Relaxed structures from a DFT study of Cl on O's site in Dy2O3 (Ia-3)

They can include metastable forms and reference structures, such as a clean host or a free molecule. Learned potentials proposed many of the starting structures, and made any amorphous part.

A periodic cell (ClDy32O47, net moment 1 μB), relaxed in HSE06:
80
Lattice="0 0 -10.5989 0 10.5989 0 10.5989 0 0" pbc="T T T"
Dy 0.002 0.005 -10.586
Dy 7.939 7.624 -10.594
Dy 7.877 2.299 -10.546
Dy 0.011 5.363 -10.541
O 3.783 1.38 -9.592
O 9.106 9.236 -9.568
O 6.766 3.94 -9.542
O 1.525 6.668 -9.534
O 4.268 9.079 -9.262
O 9.535 1.5 -9.226
O 1.023 3.79 -9.225
O 3.904 4.317 -9.218
O 6.354 6.787 -9.235
O 6.641 1.043 -9.099
O 9.226 6.359 -9.08
O 1.372 9.543 -9.106
Dy 5.237 2.733 -8.284
Dy 0.022 7.915 -8.309
Dy 3.032 10.566 -7.986
Dy 8.242 10.592 -7.976
Dy 2.356 5.235 -7.896
Dy 7.625 5.28 -7.939
Dy 0.006 2.633 -7.594
Dy 5.303 7.931 -7.626
O 1.438 1.035 -6.843
O 4.423 1.333 -6.77
O 9.235 4.234 -6.759
O 3.918 6.397 -6.809
O 6.672 9.516 -6.798
O 6.429 3.755 -6.672
O 9.497 9.013 -6.733
O 1.032 6.802 -6.646
O 9.123 1.302 -6.353
O 6.786 6.638 -6.36
O 3.797 9.204 -6.351
O 1.428 3.931 -6.327
Dy 2.953 2.465 -5.617
Dy 0 10.392 -5.515
Dy 5.258 5.23 -5.373
Dy 7.971 2.958 -5.269
Dy 10.596 5.29 -5.267
Dy 2.664 7.601 -5.298
Dy 7.915 8.243 -5.304
Dy 5.305 10.543 -5.289
O 1.519 9.271 -4.252
O 6.794 1.345 -4.246
O 3.805 3.93 -4.215
O 9.094 6.683 -4.237
Cl 0.908 1.798 -4.099
O 3.892 1.069 -3.884
O 4.259 6.779 -3.943
O 6.373 9.071 -3.917
O 9.258 9.573 -3.868
O 9.515 3.833 -3.821
O 6.659 4.239 -3.811
O 1.364 6.369 -3.784
Dy 5.29 2.64 -2.999
Dy -0.001 7.965 -2.985
Dy 2.985 5.302 -2.655
Dy 8.247 5.341 -2.653
Dy 7.632 10.597 -2.66
Dy 2.371 10.574 -2.621
Dy 5.3 7.938 -2.326
Dy 10.441 2.807 -2.043
O 6.662 6.381 -1.508
O 3.932 9.562 -1.519
O 9.187 1.063 -1.446
O 6.33 1.491 -1.378
O 4.249 3.799 -1.393
O 1.346 4.323 -1.446
O 9.553 6.833 -1.36
O 1.062 9.116 -1.373
O 1.464 1.4 -1.109
O 3.8 6.681 -1.067
O 6.799 9.237 -1.052
O 9.007 4.014 -0.93
Dy 5.304 0.009 -0.003
Dy 2.646 3.011 -0.011
Dy 5.303 5.31 -0.028
Dy 2.654 8.269 -0.001

A periodic cell (ClDy32O47, charge -1), relaxed in HSE06:
80
Lattice="0 0 -10.5989 0 10.5989 0 10.5989 0 0" pbc="T T T"
Dy 5.305 0.012 -10.596
Dy 0.004 10.596 -10.582
Dy 7.86 2.291 -10.529
Dy 0.023 5.354 -10.532
O 3.783 1.383 -9.606
O 1.523 6.664 -9.554
O 9.112 9.224 -9.567
O 6.755 3.942 -9.548
O 3.887 4.363 -9.294
O 6.358 6.79 -9.251
O 4.266 9.08 -9.265
O 9.533 1.489 -9.225
O 1.015 3.776 -9.221
O 6.649 1.01 -9.104
O 9.229 6.355 -9.085
O 1.375 9.534 -9.108
Dy 5.168 2.786 -8.251
Dy 0.042 7.893 -8.307
Dy 3.038 10.573 -7.986
Dy 8.24 10.581 -7.977
Dy 7.628 5.271 -7.947
Dy 2.405 5.155 -7.843
Dy 0.009 2.622 -7.588
Dy 5.304 7.931 -7.635
O 1.43 1.01 -6.846
O 4.448 1.292 -6.778
O 9.236 4.234 -6.766
O 3.908 6.443 -6.824
O 6.679 9.502 -6.794
O 6.481 3.736 -6.688
O 9.503 8.996 -6.729
O 1.029 6.787 -6.637
O 9.124 1.288 -6.353
O 6.778 6.623 -6.38
O 1.373 3.905 -6.284
O 3.792 9.205 -6.348
Dy 2.965 2.481 -5.648
Dy 0.002 10.386 -5.511
Dy 5.205 5.168 -5.438
Dy 7.975 2.947 -5.272
Dy 10.586 5.287 -5.27
Dy 2.662 7.6 -5.303
Dy 7.906 8.221 -5.311
Dy 5.302 10.534 -5.29
O 6.803 1.331 -4.247
O 3.79 3.905 -4.183
O 9.082 6.675 -4.229
O 1.516 9.264 -4.245
Cl 0.915 1.786 -4.093
O 4.242 6.765 -3.954
O 3.913 1.039 -3.867
O 6.379 9.057 -3.921
O 9.254 9.559 -3.866
O 9.514 3.827 -3.817
O 6.654 4.217 -3.824
O 1.354 6.365 -3.78
Dy 5.287 2.629 -3.002
Dy 10.594 7.956 -2.981
Dy 2.982 5.293 -2.662
Dy 8.234 5.326 -2.661
Dy 7.632 10.587 -2.661
Dy 2.373 10.573 -2.625
Dy 5.292 7.93 -2.345
Dy 10.435 2.794 -2.045
O 1.34 4.312 -1.45
O 6.665 6.389 -1.528
O 3.931 9.552 -1.521
O 9.182 1.051 -1.439
O 6.334 1.484 -1.378
O 4.254 3.79 -1.402
O 9.552 6.819 -1.363
O 1.06 9.108 -1.372
O 1.458 1.39 -1.107
O 3.804 6.68 -1.083
O 6.797 9.231 -1.058
O 9.001 4.003 -0.932
Dy 5.312 5.304 -0.051
Dy 2.645 3.012 -0.014
Dy 7.942 7.621 -0.002
Dy 2.656 8.256 0.001

A periodic cell (ClDy32O47, net moment 1 μB), relaxed in HSE06:
80
Lattice="0 0 -10.5989 0 10.5989 0 10.5989 0 0" pbc="T T T"
Dy 7.896 2.3 -10.571
Dy 2.653 2.993 -10.589
Dy 5.293 5.308 -10.591
Dy 7.953 7.624 -10.569
Dy 5.297 10.59 -10.596
Dy 0 5.391 -10.53
O 3.787 1.351 -9.575
O 9.125 9.246 -9.577
O 6.782 3.929 -9.538
O 1.531 6.699 -9.538
O 9.544 1.51 -9.246
O 1.025 3.81 -9.236
O 6.357 6.775 -9.219
O 4.269 9.059 -9.242
O 1.394 9.603 -9.221
O 6.659 1.036 -9.119
O 3.921 4.241 -9.099
O 9.237 6.371 -9.053
Dy 5.307 2.644 -8.321
Dy 0.088 8.002 -8.268
Dy 8.256 10.584 -7.975
Dy 2.301 5.295 -7.947
Dy 7.631 5.285 -7.932
Dy 2.973 10.494 -7.923
Dy 0.004 2.627 -7.607
Dy 5.309 7.927 -7.607
O 1.445 1.101 -6.84
O 9.229 4.21 -6.751
O 3.921 6.33 -6.805
O 9.402 8.988 -6.756
O 6.66 9.546 -6.802
O 4.355 1.433 -6.734
O 6.344 3.764 -6.651
O 0.988 6.688 -6.672
O 9.135 1.293 -6.378
O 1.526 3.919 -6.357
O 6.798 6.646 -6.348
O 3.894 9.197 -6.311
Dy 0.096 10.286 -5.61
Dy 2.875 2.39 -5.504
Dy 2.595 7.636 -5.376
Dy 7.973 2.943 -5.276
Dy 0.006 5.259 -5.264
Dy 5.316 5.32 -5.291
Dy 7.923 8.256 -5.291
Dy 5.327 10.562 -5.291
O 3.825 3.948 -4.274
O 6.795 1.36 -4.233
O 9.098 6.657 -4.247
O 1.539 9.257 -4.194
Cl 0.804 1.697 -4.095
O 3.875 1.085 -3.86
O 4.256 6.815 -3.94
O 6.362 9.096 -3.911
O 9.268 9.54 -3.88
O 9.511 3.816 -3.816
O 6.669 4.25 -3.791
O 1.369 6.359 -3.809
Dy 5.297 2.649 -2.987
Dy 0.003 7.959 -2.991
Dy 2.992 5.324 -2.666
Dy 7.652 10.593 -2.669
Dy 8.257 5.343 -2.638
Dy 2.369 10.561 -2.603
Dy 5.308 7.941 -2.316
Dy 10.466 2.834 -2.038
O 9.189 1.093 -1.475
O 6.654 6.36 -1.481
O 3.943 9.556 -1.511
O 6.323 1.486 -1.377
O 4.244 3.805 -1.378
O 1.364 4.348 -1.439
O 9.547 6.838 -1.357
O 1.057 9.112 -1.388
O 1.473 1.419 -1.115
O 3.805 6.671 -1.057
O 6.815 9.235 -1.05
O 9.022 4.025 -0.922
Dy 10.591 0.01 -0.022
Dy 2.658 8.288 -0.015

A periodic cell (ClDy32O47, charge +1), relaxed in DD-RSH-CAM:
80
Lattice="0 0 -10.5989 0 10.5989 0 10.5989 0 0" pbc="T T T"
Dy 0.001 0 -10.596
Dy 7.899 2.294 -10.569
Dy 2.65 2.997 -10.592
Dy 5.293 5.3 -10.597
Dy 7.932 7.615 -10.589
Dy 10.596 5.367 -10.549
O 3.808 1.365 -9.586
O 9.108 9.231 -9.573
O 6.784 3.927 -9.541
O 1.507 6.685 -9.545
O 4.267 9.075 -9.254
O 9.545 1.496 -9.227
O 1.029 3.808 -9.227
O 6.347 6.771 -9.221
O 6.664 1.032 -9.122
O 3.916 4.247 -9.096
O 9.217 6.355 -9.081
O 1.373 9.548 -9.105
Dy 5.324 2.658 -8.329
Dy 0.001 7.924 -8.319
Dy 2.311 5.315 -7.951
Dy 3.025 10.566 -7.991
Dy 8.252 10.582 -7.981
Dy 7.621 5.277 -7.936
Dy 0.013 2.629 -7.604
Dy 5.298 7.924 -7.62
O 1.435 1.032 -6.826
O 4.367 1.435 -6.751
O 9.24 4.218 -6.756
O 3.932 6.329 -6.784
O 6.66 9.528 -6.801
O 6.355 3.771 -6.655
O 1.036 6.809 -6.655
O 9.479 9.007 -6.744
O 9.127 1.298 -6.36
O 1.531 3.933 -6.373
O 6.801 6.652 -6.355
O 3.801 9.207 -6.359
Dy 2.896 2.4 -5.524
Dy 10.594 10.364 -5.53
Dy 7.974 2.955 -5.27
Dy 0.013 5.28 -5.27
Dy 5.337 5.307 -5.29
Dy 2.669 7.594 -5.295
Dy 7.92 8.253 -5.3
Dy 5.31 10.552 -5.298
O 3.837 3.94 -4.279
O 9.11 6.672 -4.25
O 1.518 9.258 -4.255
O 6.781 1.352 -4.25
Cl 0.851 1.751 -4.088
O 3.872 1.078 -3.877
O 4.265 6.789 -3.921
O 6.356 9.085 -3.922
O 9.258 9.559 -3.876
O 9.528 3.832 -3.821
O 6.68 4.237 -3.794
O 1.376 6.357 -3.793
Dy 5.298 2.641 -2.991
Dy 0.003 7.957 -2.989
Dy 2.992 5.297 -2.65
Dy 7.64 10.597 -2.668
Dy 8.26 5.342 -2.643
Dy 2.367 10.554 -2.61
Dy 5.306 7.937 -2.309
Dy 10.451 2.821 -2.025
O 9.195 1.069 -1.453
O 6.652 6.356 -1.486
O 3.933 9.551 -1.513
O 6.335 1.482 -1.385
O 4.241 3.798 -1.38
O 1.361 4.324 -1.434
O 9.545 6.833 -1.364
O 1.067 9.113 -1.377
O 1.473 1.402 -1.103
O 3.798 6.668 -1.052
O 6.806 9.229 -1.064
O 9.014 4.018 -0.93
Dy 2.656 8.275 -0.003
Dy 5.31 10.587 -0.016

A periodic cell (ClDy32O47, net moment 1 μB), relaxed in DD-RSH-CAM:
80
Lattice="0 0 -10.5989 0 10.5989 0 10.5989 0 0" pbc="T T T"
Dy 0.001 0.004 -10.586
Dy 7.938 7.624 -10.594
Dy 7.876 2.3 -10.546
Dy 0.01 5.363 -10.54
O 3.786 1.381 -9.59
O 9.108 9.235 -9.566
O 6.764 3.939 -9.54
O 1.522 6.67 -9.532
O 4.265 9.082 -9.26
O 9.533 1.497 -9.225
O 1.026 3.793 -9.224
O 3.904 4.314 -9.221
O 6.356 6.785 -9.234
O 6.643 1.044 -9.103
O 9.225 6.362 -9.083
O 1.372 9.54 -9.108
Dy 5.239 2.731 -8.283
Dy 0.02 7.915 -8.308
Dy 3.031 10.567 -7.986
Dy 8.241 10.591 -7.976
Dy 2.358 5.237 -7.897
Dy 7.626 5.28 -7.939
Dy 0.007 2.632 -7.595
Dy 5.303 7.931 -7.627
O 1.437 1.035 -6.84
O 4.419 1.333 -6.77
O 9.235 4.232 -6.757
O 3.918 6.4 -6.807
O 6.673 9.514 -6.796
O 6.434 3.758 -6.673
O 9.494 9.015 -6.734
O 1.035 6.8 -6.647
O 9.125 1.302 -6.357
O 6.784 6.639 -6.363
O 3.799 9.204 -6.353
O 1.428 3.93 -6.33
Dy 2.952 2.467 -5.615
Dy 10.596 10.391 -5.516
Dy 5.26 5.232 -5.373
Dy 7.972 2.957 -5.269
Dy 10.597 5.288 -5.266
Dy 2.665 7.602 -5.298
Dy 7.915 8.242 -5.305
Dy 5.306 10.545 -5.291
O 1.515 9.271 -4.25
O 6.791 1.346 -4.243
O 3.809 3.929 -4.214
O 9.097 6.683 -4.236
Cl 0.902 1.801 -4.1
O 3.891 1.071 -3.884
O 4.256 6.777 -3.941
O 6.374 9.075 -3.917
O 9.256 9.568 -3.87
O 9.514 3.835 -3.818
O 6.661 4.237 -3.813
O 1.366 6.371 -3.786
Dy 5.29 2.641 -2.998
Dy 0 7.964 -2.984
Dy 2.985 5.301 -2.655
Dy 8.246 5.341 -2.653
Dy 7.633 10.597 -2.66
Dy 2.372 10.572 -2.621
Dy 5.3 7.938 -2.328
Dy 10.441 2.809 -2.041
O 6.663 6.383 -1.505
O 3.931 9.559 -1.516
O 9.186 1.067 -1.443
O 6.332 1.489 -1.379
O 4.247 3.801 -1.394
O 1.347 4.321 -1.442
O 9.552 6.83 -1.361
O 1.065 9.118 -1.374
O 1.461 1.401 -1.111
O 3.802 6.682 -1.07
O 6.797 9.236 -1.055
O 9.009 4.014 -0.931
Dy 5.304 0.008 -0.004
Dy 2.647 3.01 -0.01
Dy 5.303 5.31 -0.028
Dy 2.654 8.267 -0.001

A periodic cell (ClDy32O47, charge -1), relaxed in DD-RSH-CAM:
80
Lattice="0 0 -10.5989 0 10.5989 0 10.5989 0 0" pbc="T T T"
Dy 5.305 0.01 -10.597
Dy 2.657 8.254 -10.598
Dy 0.003 10.595 -10.582
Dy 7.86 2.292 -10.529
Dy 0.021 5.354 -10.531
O 3.786 1.383 -9.605
O 1.518 6.667 -9.553
O 9.114 9.222 -9.566
O 6.754 3.941 -9.546
O 3.888 4.36 -9.297
O 4.264 9.083 -9.264
O 9.531 1.486 -9.224
O 1.016 3.779 -9.221
O 6.36 6.788 -9.25
O 6.651 1.009 -9.108
O 9.228 6.358 -9.088
O 1.376 9.532 -9.11
Dy 0.04 7.893 -8.307
Dy 5.173 2.783 -8.25
Dy 3.037 10.574 -7.986
Dy 8.239 10.58 -7.977
Dy 7.629 5.271 -7.947
Dy 2.407 5.158 -7.846
Dy 0.01 2.622 -7.589
Dy 5.303 7.931 -7.636
O 1.429 1.009 -6.842
O 4.444 1.291 -6.778
O 9.237 4.231 -6.764
O 3.908 6.447 -6.821
O 6.68 9.499 -6.792
O 6.487 3.739 -6.689
O 9.499 8.998 -6.731
O 1.031 6.787 -6.638
O 9.126 1.288 -6.357
O 6.776 6.625 -6.384
O 3.795 9.205 -6.35
O 1.372 3.905 -6.287
Dy 2.964 2.482 -5.646
Dy 10.597 10.385 -5.512
Dy 5.208 5.17 -5.436
Dy 7.976 2.946 -5.272
Dy 10.588 5.285 -5.269
Dy 2.662 7.601 -5.304
Dy 7.905 8.219 -5.312
Dy 5.303 10.536 -5.291
O 6.801 1.332 -4.245
O 3.794 3.905 -4.179
O 9.085 6.676 -4.228
O 1.511 9.264 -4.243
Cl 0.908 1.79 -4.095
O 4.239 6.763 -3.953
O 3.912 1.04 -3.867
O 6.381 9.06 -3.921
O 9.252 9.555 -3.869
O 9.512 3.829 -3.814
O 6.656 4.215 -3.825
O 1.356 6.367 -3.782
Dy 5.288 2.63 -3.001
Dy 10.594 7.955 -2.981
Dy 2.981 5.292 -2.662
Dy 8.233 5.326 -2.661
Dy 7.633 10.587 -2.662
Dy 2.374 10.571 -2.624
Dy 5.293 7.929 -2.345
Dy 10.434 2.796 -2.041
O 6.667 6.391 -1.525
O 3.929 9.549 -1.52
O 9.181 1.054 -1.437
O 6.337 1.481 -1.379
O 4.253 3.792 -1.403
O 1.341 4.31 -1.446
O 9.55 6.817 -1.364
O 1.063 9.11 -1.373
O 1.455 1.391 -1.109
O 3.806 6.681 -1.086
O 6.795 9.229 -1.061
O 9.001 4.003 -0.933
Dy 5.312 5.304 -0.05
Dy 2.646 3.011 -0.013
Dy 7.942 7.621 -0.002

A periodic cell (ClDy32O47, net moment 1 μB), relaxed in DD-RSH-CAM:
80
Lattice="0 0 -10.5989 0 10.5989 0 10.5989 0 0" pbc="T T T"
Dy 7.896 2.301 -10.57
Dy 2.653 2.992 -10.589
Dy 5.293 5.308 -10.591
Dy 7.953 7.624 -10.57
Dy 5.297 10.589 -10.596
Dy 0 5.391 -10.529
O 3.79 1.352 -9.573
O 9.127 9.244 -9.575
O 6.779 3.928 -9.535
O 1.527 6.699 -9.536
O 9.542 1.507 -9.245
O 1.028 3.812 -9.235
O 6.359 6.773 -9.219
O 4.266 9.062 -9.241
O 1.394 9.6 -9.223
O 6.66 1.038 -9.121
O 3.921 4.238 -9.101
O 9.235 6.373 -9.056
Dy 5.308 2.644 -8.32
Dy 0.085 8 -8.267
Dy 8.254 10.583 -7.976
Dy 2.303 5.296 -7.948
Dy 7.632 5.284 -7.932
Dy 2.971 10.495 -7.923
Dy 0.005 2.627 -7.609
Dy 5.309 7.927 -7.608
O 1.446 1.104 -6.835
O 3.921 6.332 -6.802
O 9.4 8.991 -6.756
O 6.661 9.543 -6.799
O 4.353 1.432 -6.735
O 6.347 3.767 -6.652
O 9.229 4.207 -6.749
O 0.991 6.685 -6.673
O 9.136 1.293 -6.382
O 1.526 3.918 -6.361
O 6.796 6.647 -6.351
O 3.898 9.197 -6.314
Dy 0.091 10.288 -5.608
Dy 2.877 2.394 -5.506
Dy 2.596 7.638 -5.375
Dy 7.974 2.942 -5.275
Dy 0.007 5.259 -5.264
Dy 5.317 5.32 -5.292
Dy 7.923 8.254 -5.293
Dy 5.327 10.563 -5.292
O 3.829 3.947 -4.273
O 6.792 1.361 -4.231
O 9.1 6.658 -4.244
O 1.535 9.258 -4.19
Cl 0.802 1.704 -4.098
O 3.873 1.088 -3.863
O 4.255 6.812 -3.939
O 6.365 9.098 -3.911
O 9.266 9.535 -3.882
O 9.51 3.818 -3.814
O 6.671 4.248 -3.793
O 1.371 6.361 -3.811
Dy 5.298 2.649 -2.987
Dy 0.003 7.958 -2.99
Dy 2.991 5.322 -2.666
Dy 7.653 10.593 -2.67
Dy 8.256 5.343 -2.638
Dy 2.37 10.561 -2.603
Dy 5.308 7.941 -2.318
Dy 10.465 2.834 -2.037
O 9.188 1.096 -1.47
O 6.655 6.362 -1.479
O 3.941 9.554 -1.509
O 6.326 1.484 -1.378
O 4.243 3.807 -1.379
O 1.364 4.345 -1.435
O 9.545 6.835 -1.357
O 1.06 9.114 -1.389
O 1.47 1.42 -1.117
O 3.808 6.672 -1.06
O 6.813 9.234 -1.053
O 9.023 4.024 -0.924
Dy 10.591 0.009 -0.021
Dy 2.658 8.286 -0.014
